Relaxed structures: RhCo2Pt

Films of RhCo2Pt with (100) faces were cut to different thicknesses. Each has the bulk's composition, and bare surfaces. The in-plane lattice was held at the bulk's, and all atoms relaxed.

RhCo2Pt (I-4m2), spin-polarized, relaxed in PBEsol:
{"group": "I-4m2", "cell": {"a": 3.687, "c": 7.404}, "sites": [["Co", "2a", 0, 0, 0], ["Co", "2d", 0, 0.5, 0.75], ["Pt", "2c", 0, 0.5, 0.25], ["Rh", "2b", 0, 0, 0.5]]}

RhCo2Pt (I-4m2), spin-polarized, relaxed in r2SCAN+rVV10:
{"group": "I-4m2", "cell": {"a": 3.71, "c": 7.482}, "sites": [["Co", "2a", 0, 0, 0], ["Co", "2d", 0, 0.5, 0.75], ["Pt", "2c", 0, 0.5, 0.25], ["Rh", "2b", 0, 0, 0.5]]}

The (100) surface of RhCo2Pt (I-4m2), 3.7 Å film, spin-polarized, relaxed in r2SCAN:
8
Lattice="7.5124 0 0 0 3.7233 0 0 0 14.8436" pbc="T T F"
Pt 1.938 0 6.452
Rh 7.465 1.862 6.475
Co 5.596 0 6.692
Co 3.783 1.862 6.7
Co 0.026 0 8.143
Co 1.839 1.862 8.152
Rh 3.709 0 8.368
Pt 5.694 1.862 8.391

The (100) surface of RhCo2Pt (I-4m2), 3.7 Å film, spin-polarized, relaxed in PBEsol:
8
Lattice="7.4039 0 0 0 3.6872 0 0 0 14.8436" pbc="T T F"
Pt 1.936 0 6.409
Rh 7.326 1.844 6.441
Co 5.482 0 6.758
Co 3.765 1.844 6.765
Co 0.063 0 8.079
Co 1.781 1.844 8.085
Rh 3.624 0 8.402
Pt 5.638 1.844 8.435

The (100) surface of RhCo2Pt (I-4m2), 3.7 Å film, spin-polarized, relaxed in r2SCAN+rVV10:
8
Lattice="7.4816 0 0 0 3.7098 0 0 0 14.8436" pbc="T T F"
Pt 1.932 0 6.449
Rh 7.432 1.855 6.47
Co 5.57 0 6.691
Co 3.77 1.855 6.7
Co 0.029 0 8.144
Co 1.829 1.855 8.153
Rh 3.691 0 8.374
Pt 5.673 1.855 8.395

The (100) surface of RhCo2Pt (I-4m2), 5.5 Å film, spin-polarized, relaxed in r2SCAN:
12
Lattice="7.5124 0 0 0 3.7233 0 0 0 16.6871" pbc="T T F"
Pt 1.902 0 6.465
Rh 7.506 1.862 6.507
Co 5.652 0 6.576
Co 3.728 1.862 6.577
Co 0.053 0 8.344
Rh 3.74 0 8.344
Co 1.806 1.862 8.344
Pt 5.655 1.862 8.344
Co 5.652 0 10.112
Co 3.728 1.862 10.11
Pt 1.902 0 10.222
Rh 7.506 1.862 10.18

The (100) surface of RhCo2Pt (I-4m2), 5.5 Å film, spin-polarized, relaxed in PBEsol:
12
Lattice="7.4039 0 0 0 3.6872 0 0 0 16.6871" pbc="T T F"
Pt 1.862 0 6.532
Rh 7.39 1.844 6.515
Co 5.581 0 6.6
Co 3.682 1.844 6.596
Rh 3.721 0 8.344
Co 7.377 0 8.344
Co 1.846 1.844 8.344
Pt 5.557 1.844 8.344
Co 5.581 0 10.087
Co 3.682 1.844 10.091
Pt 1.862 0 10.156
Rh 7.39 1.844 10.172

The (100) surface of RhCo2Pt (I-4m2), 5.5 Å film, spin-polarized, relaxed in r2SCAN+rVV10:
12
Lattice="7.4816 0 0 0 3.7098 0 0 0 16.6871" pbc="T T F"
Pt 1.894 0 6.469
Rh 7.474 1.855 6.507
Co 5.626 0 6.572
Co 3.716 1.855 6.573
Co 0.051 0 8.344
Rh 3.725 0 8.344
Co 1.801 1.855 8.344
Pt 5.631 1.855 8.344
Co 5.626 0 10.115
Co 3.716 1.855 10.115
Pt 1.894 0 10.219
Rh 7.474 1.855 10.18

The (100) surface of RhCo2Pt (I-4m2), 7.4 Å film, spin-polarized, relaxed in r2SCAN:
16
Lattice="7.5124 0 0 0 3.7233 0 0 0 18.5307" pbc="T T F"
Pt 1.923 0 6.442
Rh 7.494 1.862 6.492
Co 5.655 0 6.574
Co 3.723 1.862 6.591
Co 0.046 0 8.244
Rh 3.757 0 8.338
Co 1.802 1.862 8.266
Pt 5.648 1.862 8.342
Pt 1.892 0 10.188
Rh 0.001 1.862 10.193
Co 5.558 0 10.265
Co 3.802 1.862 10.287
Co 7.479 0 11.94
Rh 3.738 0 12.038
Co 1.899 1.862 11.957
Pt 5.68 1.862 12.089

The (100) surface of RhCo2Pt (I-4m2), 7.4 Å film, spin-polarized, relaxed in PBEsol:
16
Lattice="7.4039 0 0 0 3.6872 0 0 0 18.5307" pbc="T T F"
Pt 1.874 0 6.505
Rh 7.378 1.844 6.513
Co 5.559 0 6.625
Co 3.701 1.844 6.624
Co 0.002 0 8.268
Rh 3.711 0 8.331
Co 1.834 1.844 8.274
Pt 5.558 1.844 8.36
Pt 1.856 0 10.171
Rh 0.009 1.844 10.2
Co 5.536 0 10.257
Co 3.704 1.844 10.262
Co 7.403 0 11.906
Co 1.857 1.844 11.905
Rh 3.676 0 12.018
Pt 5.576 1.844 12.025

The (100) surface of RhCo2Pt (I-4m2), 7.4 Å film, spin-polarized, relaxed in r2SCAN+rVV10:
16
Lattice="7.4816 0 0 0 3.7098 0 0 0 18.5307" pbc="T T F"
Pt 1.915 0 6.448
Rh 7.461 1.855 6.495
Co 5.63 0 6.575
Co 3.712 1.855 6.588
Co 0.044 0 8.249
Rh 3.741 0 8.341
Co 1.799 1.855 8.269
Pt 5.624 1.855 8.347
Pt 1.883 0 10.184
Rh 0.001 1.855 10.19
Co 5.539 0 10.262
Co 3.785 1.855 10.282
Co 7.453 0 11.943
Rh 3.72 0 12.035
Co 1.889 1.855 11.956
Pt 5.656 1.855 12.083
